Ca2Hf2Ni11Pd (I4/mmm)

Ca2Hf2Ni11Pd was built from CaTaPd6 (P4/mmm) by replacing 91.7% of the Pd by Ni in an ordered pattern, then replacing Ta by Hf.

Method
We optimised the atoms and lattice with plane-wave r2SCAN in VASP, keeping the symmetry. For comparison we relaxed it with PBEsol (VASP) and the machine-learned potential SevenNet-0.

Computing times, on virtual CPUs of a shared AMD EPYC server
Method | k-points | One run
r2SCAN (VASP) | 6×6×6 | 7.3 min on 16 CPUs
PBEsol (VASP) | 6×6×6 | 3.3 min on 12 CPUs
SevenNet-0 | n/a | under 1 s on 1 CPU
One run is the wall time to compute the 16-atom cell from scratch, at fixed geometry with those k-points, plus any analysis of its bands, orbitals and charges, which differs between methods.

r2SCAN tends to overstate a metal's moments. The spins were started parallel, and another order may lie lower.

Structure
The crystal is tetragonal (I4/mmm). Its primitive cell in POSCAR format:
Ca2Hf2Ni11Pd
1.0
-3.7945 3.7945 0
-3.7945 -3.7945 0
3.7945 0 7.4893
Ca Ni Pd Hf
2 11 1 2
Direct
0 0 0
0.5 0.5 0
0.998 0.498 0.996
0.502 0.002 0.004
0.25 0.75 0.5
0.3723 0.8723 0.2588
0.8865 0.3865 0.2588
0.6135 0.1135 0.7412
0.1277 0.6277 0.7412
0.8865 0.8723 0.2588
0.3723 0.3865 0.2588
0.1277 0.1135 0.7412
0.6135 0.6277 0.7412
0.75 0.25 0.5
0.25 0.25 0.5
0.75 0.75 0.5

Properties
Property | Method and value
Formation energy (eV/atom) | r2SCAN gives −0.158, PBEsol gives −0.203, SevenNet-0 gives −0.213
Spin moment per atom (μB) | r2SCAN gives 0.13, PBEsol gives 0.10
Volume per atom (Å³) | r2SCAN gives 13.48, PBEsol gives 13.22, SevenNet-0 gives 13.79
Bulk modulus (GPa) | SevenNet-0 gives 147

It has no band gap in r2SCAN, and the states at the Fermi level are mainly Ni d.

Stability
At 0 K, SevenNet-0 finds no imaginary vibration in a supercell of 64 atoms.